Relaxed structures: Ni3Sb4

In Ni3Sb4 at 7.5 GPa, every Ni atom was replaced by Si, Co, Cu or Pd. Each began in the structure of Ni3Sb4, and the atoms and the lattice relaxed at 7.5 GPa within its symmetry.

Ni3Sb4 (C2/m), at 7.5 GPa, relaxed in PBEsol (VASP):
{"group": "C2/m", "cell": {"a": 11.922, "b": 3.943, "c": 5.308, "beta": 105.47}, "sites": [["Ni", "2a", 0, 0, 0], ["Ni", "4i", 0.2217, 0, 0.328], ["Sb", "4i", 0.0725, 0.5, 0.3095], ["Sb", "4i", 0.1703, 0, 0.8115]]}

Ni3Sb4 (C2/m), at 7.5 GPa, relaxed in optB88-vdW (SIESTA):
{"group": "C2/m", "cell": {"a": 12.233, "b": 3.993, "c": 5.465, "beta": 105.56}, "sites": [["Ni", "2a", 0, 0, 0], ["Ni", "4i", 0.2244, 0, 0.3289], ["Sb", "4i", 0.0731, 0.5, 0.312], ["Sb", "4i", 0.1701, 0, 0.8163]]}

Si3Sb4 (C2/m), at 7.5 GPa, relaxed in PBEsol (VASP):
{"group": "C2/m", "cell": {"a": 10.369, "b": 4.574, "c": 6.112, "beta": 103.08}, "sites": [["Sb", "4i", 0.0036, 0.5, 0.2575], ["Sb", "4i", 0.1869, 0, 0.5859], ["Si", "2a", 0, 0, 0], ["Si", "4i", 0.2378, 0, 0.0631]]}

Cu3Sb4 (C2/m), at 7.5 GPa, relaxed in PBEsol (VASP):
{"group": "C2/m", "cell": {"a": 12.062, "b": 4.081, "c": 5.68, "beta": 111.43}, "sites": [["Cu", "2a", 0, 0, 0], ["Cu", "4i", 0.2123, 0, 0.3402], ["Sb", "4i", 0.0639, 0.5, 0.3205], ["Sb", "4i", 0.1745, 0, 0.8222]]}

Pd3Sb4 (C2/m), at 7.5 GPa, relaxed in PBEsol (VASP):
{"group": "C2/m", "cell": {"a": 12.452, "b": 4.145, "c": 5.605, "beta": 106.94}, "sites": [["Pd", "2a", 0, 0, 0], ["Pd", "4i", 0.2245, 0, 0.3197], ["Sb", "4i", 0.0681, 0.5, 0.3186], ["Sb", "4i", 0.1701, 0, 0.811]]}

Pd3Sb4 (C2/m), at 7.5 GPa, relaxed in r2SCAN (VASP):
{"group": "C2/m", "cell": {"a": 12.592, "b": 4.14, "c": 5.687, "beta": 106.79}, "sites": [["Pd", "2a", 0, 0, 0], ["Pd", "4i", 0.2261, 0, 0.3176], ["Sb", "4i", 0.0688, 0.5, 0.3211], ["Sb", "4i", 0.1706, 0, 0.8177]]}

Pd3Sb4 (C2/m), at 7.5 GPa, relaxed in optB88-vdW (SIESTA):
{"group": "C2/m", "cell": {"a": 12.728, "b": 4.211, "c": 5.743, "beta": 107.02}, "sites": [["Pd", "2a", 0, 0, 0], ["Pd", "4i", 0.224, 0, 0.3219], ["Sb", "4i", 0.0679, 0.5, 0.3203], ["Sb", "4i", 0.1711, 0, 0.8149]]}
